Relaxed structures: LiAu3

The outermost plane of Au on both faces of a (111) film of LiAu3 was replaced by Al, Pd or Hg. The film has 16 atoms in its cell. They relaxed, at the in-plane lattice that an earlier step gave it.

A (111) film of LiAu3, about 9 Å thick, relaxed in PBEsol (Quantum ESPRESSO):
16
Lattice="5.6321 0 0 -2.816 4.8775 0 0 0 19.8979" pbc="T T F"
Li 2.816 1.626 6.304
Au 0 1.65 6.467
Au -1.387 4.052 6.467
Au 1.387 4.052 6.467
Li 0 3.252 8.749
Au 1.409 0.814 8.792
Au 4.223 0.814 8.792
Au 2.816 3.25 8.792
Li 0 0 11.148
Au 2.816 0.001 11.106
Au 1.409 2.438 11.106
Au 4.223 2.438 11.106
Au 0 1.602 13.431
Au -1.429 4.077 13.431
Au 1.429 4.077 13.431
Li 2.816 1.626 13.594

A (111) film of LiAu3, about 9 Å thick, with Al for the outermost Au, relaxed in PBEsol (Quantum ESPRESSO):
16
Lattice="5.6321 0 0 -2.816 4.8775 0 0 0 20.303" pbc="T T F"
Li 2.816 1.626 6.551
Al 0 1.626 6.814
Al -1.407 4.064 6.814
Al 1.407 4.064 6.814
Au 1.426 0.823 8.904
Au 4.206 0.823 8.904
Au 2.816 3.231 8.904
Li 0 3.252 9.289
Li 0 0 11.014
Au 2.816 0.021 11.399
Au 1.426 2.428 11.399
Au 4.206 2.428 11.399
Al 0 1.625 13.489
Al -1.409 4.065 13.489
Al 1.409 4.065 13.489
Li 2.816 1.626 13.752

A (111) film of LiAu3, about 9 Å thick, with Pd for the outermost Au, relaxed in PBEsol (Quantum ESPRESSO):
16
Lattice="5.6321 0 0 -2.816 4.8775 0 0 0 20.303" pbc="T T F"
Li 2.816 1.626 6.687
Pd 0 1.646 6.829
Pd -1.391 4.055 6.829
Pd 1.391 4.055 6.829
Au 1.409 0.813 9.009
Au 4.223 0.813 9.009
Li 0 3.252 8.962
Au 2.816 3.251 9.009
Li 0 0 11.341
Au 2.816 0.001 11.294
Au 1.409 2.438 11.294
Au 4.223 2.438 11.294
Pd 0 1.606 13.474
Pd -1.425 4.075 13.474
Pd 1.425 4.075 13.474
Li 2.816 1.626 13.616

A (111) film of LiAu3, about 9 Å thick, with Hg for the outermost Au, relaxed in PBEsol (Quantum ESPRESSO):
16
Lattice="5.6321 0 0 -2.816 4.8775 0 0 0 20.303" pbc="T T F"
Hg 0 1.629 6.363
Hg -1.405 4.063 6.363
Hg 1.405 4.063 6.363
Li 2.816 1.626 6.736
Au 1.405 0.811 8.954
Au 4.227 0.811 8.954
Au 2.816 3.255 8.954
Li 0 3.252 9.072
Li 0 0 11.231
Au -1.405 2.44 11.349
Au 1.405 2.44 11.349
Au 0 4.875 11.349
Li 2.816 1.626 13.567
Hg 0 1.623 13.94
Hg -1.411 4.066 13.94
Hg 1.411 4.066 13.94
